Relaxed structures: LuFeNO

Films of LuFeNO with (110) faces were cut to different thicknesses. Each has the bulk's composition, and bare surfaces. Indices refer to the conventional cell of the ordered crystal (P4/mmm). The in-plane lattice was held at the bulk's, and all atoms relaxed.

The (110) surface of LuFeNO (P4/mmm), 4.6 Å film, spin-polarized, relaxed in PBEsol (VASP):
8
Lattice="4.2962 0 0 0 4.6135 0 0 0 15.3068" pbc="T T F"
O 2.148 2.307 6.372
Lu 0 2.307 6.473
N 0 0 6.63
Fe 2.148 0 6.779
Fe 2.148 2.307 8.528
N 0 2.307 8.676
Lu 0 0 8.833
O 2.148 0 8.935

The (110) surface of LuFeNO (P4/mmm), 6.9 Å film, spin-polarized, relaxed in PBEsol (VASP):
12
Lattice="4.2962 0 0 0 4.6135 0 0 0 17.6136" pbc="T T F"
N 0 0 6.537
Lu 0 2.307 6.533
O 2.148 2.307 6.5
Fe 2.148 0 6.701
Lu 0 0 8.807
O 2.148 0 8.807
N 0 2.307 8.807
Fe 2.148 2.307 8.807
Fe 2.148 0 10.913
N 0 0 11.077
Lu 0 2.307 11.08
O 2.148 2.307 11.114

The (110) surface of LuFeNO (P4/mmm), 9.2 Å film, spin-polarized, relaxed in PBEsol (VASP):
16
Lattice="4.2962 0 0 0 4.6135 0 0 0 19.9204" pbc="T T F"
O 2.148 2.307 6.43
Lu 0 2.307 6.491
N 0 0 6.565
Fe 2.148 0 6.733
Fe 2.148 2.307 8.645
N 0 2.307 8.73
Lu 0 0 8.829
O 2.148 0 8.872
O 2.148 2.307 11.048
Lu 0 2.307 11.091
N 0 0 11.19
Fe 2.148 0 11.276
Fe 2.148 2.307 13.188
Lu 0 0 13.43
N 0 2.307 13.356
O 2.148 0 13.49
